Computed properties of W2VCrN4 (P2/m)

This crystal was derived from WMoN2 (Pmma; itself made from MoN by substitution) by replacing Mo by V, then making a 1 + 1 superlattice of V and Cr (100) planes ({0001} on the underlying hexagonal axes).

We optimised the atoms and lattice with plane-wave PBE in VASP, keeping the symmetry. For comparison we relaxed it with the machine-learned potential PET-OMat-S.

Computing times, on virtual CPUs of a shared server
Method | k-points | One run
PBE (VASP) | 14×8×7 | not given
r2SCAN (Quantum ESPRESSO) | 14×8×7 | 9.9 min on 16 CPUs
PET-OMat-S | n/a | under 1 s on 1 CPU
One run is the wall time to compute the 8-atom cell from scratch, at fixed geometry with those k-points, plus any analysis of its bands, orbitals and charges, which differs between methods.

A machine-learned potential finds that this structure, once disturbed, distorts and gains at least 7 meV per atom. The density of states is a broadened average over interpolated bands, and can be 20% or more from the value at the Fermi level itself. The properties listed below are for a state with no moment on Cr.

Property | Method and value
Formation energy (eV/atom) | PBE gives −0.481, PET-OMat-S gives −0.536
Volume per atom (Å³) | PBE gives 9.40, PET-OMat-S gives 9.38
Bulk modulus (GPa) | PET-OMat-S gives 333
Density of states within 0.4 eV of E_F (states/eV per atom) | PBE gives 0.54

It has no band gap in PBE, and the states at the Fermi level are mainly Cr d, V d and W d.

At 0 K, PET-OMat-S finds it unstable, with imaginary vibration at the zone centre (down to 89i cm⁻¹).

The crystal is monoclinic, P2/m (No. 10), with a = 4.831 Å, b = 2.807 Å, c = 5.544 Å, β = 90.0°. Its sites are N 2n (0.174, 1/2, 0.751), 2m (0.339, 0, 0.248); Cr 1e (1/2, 1/2, 0); V 1h (1/2, 1/2, 1/2); W 1a (0, 0, 0), 1c (0, 0, 1/2).